Relaxed structures: Nb2VAu2

In Nb2VAu2, every V atom was replaced by Mo or Ta. Each began in the structure of Nb2VAu2, and the atoms and the lattice relaxed within its symmetry.

Nb2VAu2 (I4/mmm), relaxed in PBEsol (our DFT code):
{"group": "I4/mmm", "cell": {"a": 3.285, "c": 15.194}, "sites": [["Au", "4e", 0, 0, 0.1971], ["Nb", "4e", 0, 0, 0.4047], ["V", "2a", 0, 0, 0]]}

Nb2VAu2 (I4/mmm), relaxed in MS-PBEl (VASP):
{"group": "I4/mmm", "cell": {"a": 3.31, "c": 15.131}, "sites": [["Au", "4e", 0, 0, 0.1979], ["Nb", "4e", 0, 0, 0.4033], ["V", "2a", 0, 0, 0]]}

Nb2VAu2 (I4/mmm), relaxed in r2SCAN+SOC (our DFT code):
{"group": "I4/mmm", "cell": {"a": 3.311, "c": 15.262}, "sites": [["Au", "4e", 0, 0, 0.1971], ["Nb", "4e", 0, 0, 0.4042], ["V", "2a", 0, 0, 0]]}

Nb2VAu2 (I4/mmm), relaxed in HSE06 (our DFT code):
{"group": "I4/mmm", "cell": {"a": 3.287, "c": 15.398}, "sites": [["Au", "4e", 0, 0, 0.1965], ["Nb", "4e", 0, 0, 0.4057], ["V", "2a", 0, 0, 0]]}

Nb2MoAu2 (I4/mmm), relaxed in PBEsol (our DFT code):
{"group": "I4/mmm", "cell": {"a": 3.322, "c": 15.172}, "sites": [["Au", "4e", 0, 0, 0.1988], ["Mo", "2a", 0, 0, 0], ["Nb", "4e", 0, 0, 0.4019]]}

Nb2MoAu2 (I4/mmm), relaxed in MS-PBEl (VASP):
{"group": "I4/mmm", "cell": {"a": 3.34, "c": 15.162}, "sites": [["Au", "4e", 0, 0, 0.1993], ["Mo", "2a", 0, 0, 0], ["Nb", "4e", 0, 0, 0.4006]]}

Nb2MoAu2 (I4/mmm), relaxed in r2SCAN+SOC (our DFT code):
{"group": "I4/mmm", "cell": {"a": 3.345, "c": 15.263}, "sites": [["Au", "4e", 0, 0, 0.1987], ["Mo", "2a", 0, 0, 0], ["Nb", "4e", 0, 0, 0.4013]]}

Nb2MoAu2 (I4/mmm), relaxed in HSE06 (our DFT code):
{"group": "I4/mmm", "cell": {"a": 3.328, "c": 15.314}, "sites": [["Au", "4e", 0, 0, 0.1984], ["Mo", "2a", 0, 0, 0], ["Nb", "4e", 0, 0, 0.4023]]}

Nb2TaAu2 (I4/mmm), relaxed in PBEsol (our DFT code):
{"group": "I4/mmm", "cell": {"a": 3.372, "c": 15.173}, "sites": [["Au", "4e", 0, 0, 0.1998], ["Nb", "4e", 0, 0, 0.399], ["Ta", "2a", 0, 0, 0]]}

Nb2TaAu2 (I4/mmm), relaxed in MS-PBEl (VASP):
{"group": "I4/mmm", "cell": {"a": 3.384, "c": 15.184}, "sites": [["Au", "4e", 0, 0, 0.2002], ["Nb", "4e", 0, 0, 0.3985], ["Ta", "2a", 0, 0, 0]]}

Nb2TaAu2 (I4/mmm), relaxed in r2SCAN+SOC (our DFT code):
{"group": "I4/mmm", "cell": {"a": 3.395, "c": 15.27}, "sites": [["Au", "4e", 0, 0, 0.1997], ["Nb", "4e", 0, 0, 0.3984], ["Ta", "2a", 0, 0, 0]]}

Nb2TaAu2 (I4/mmm), relaxed in HSE06 (our DFT code):
{"group": "I4/mmm", "cell": {"a": 3.381, "c": 15.352}, "sites": [["Au", "4e", 0, 0, 0.1995], ["Nb", "4e", 0, 0, 0.399], ["Ta", "2a", 0, 0, 0]]}

Nb2TaAu2 (I4/mmm), held on the lattice of Nb2VAu2, relaxed in r2SCAN (our DFT code):
{"group": "I4/mmm", "cell": {"a": 3.309, "c": 15.329}, "sites": [["Au", "4e", 0, 0, 0.1994], ["Nb", "4e", 0, 0, 0.3997], ["Ta", "2a", 0, 0, 0]]}

Nb2TaAu2 (I4/mmm), held on the lattice of Nb2VAu2, relaxed in PBEsol (our DFT code):
{"group": "I4/mmm", "cell": {"a": 3.285, "c": 15.194}, "sites": [["Au", "4e", 0, 0, 0.1997], ["Nb", "4e", 0, 0, 0.3996], ["Ta", "2a", 0, 0, 0]]}

Nb2TaAu2 (I4/mmm), held on the lattice of Nb2VAu2, relaxed in MS-PBEl (VASP):
{"group": "I4/mmm", "cell": {"a": 3.31, "c": 15.131}, "sites": [["Au", "4e", 0, 0, 0.2002], ["Nb", "4e", 0, 0, 0.3988], ["Ta", "2a", 0, 0, 0]]}

Nb2TaAu2 (I4/mmm), held on the lattice of Nb2VAu2, relaxed in r2SCAN+SOC (our DFT code):
{"group": "I4/mmm", "cell": {"a": 3.31, "c": 15.265}, "sites": [["Au", "4e", 0, 0, 0.1997], ["Nb", "4e", 0, 0, 0.399], ["Ta", "2a", 0, 0, 0]]}

Nb2TaAu2 (I4/mmm), held on the lattice of Nb2VAu2, relaxed in HSE06 (our DFT code):
{"group": "I4/mmm", "cell": {"a": 3.288, "c": 15.399}, "sites": [["Au", "4e", 0, 0, 0.1994], ["Nb", "4e", 0, 0, 0.3994], ["Ta", "2a", 0, 0, 0]]}
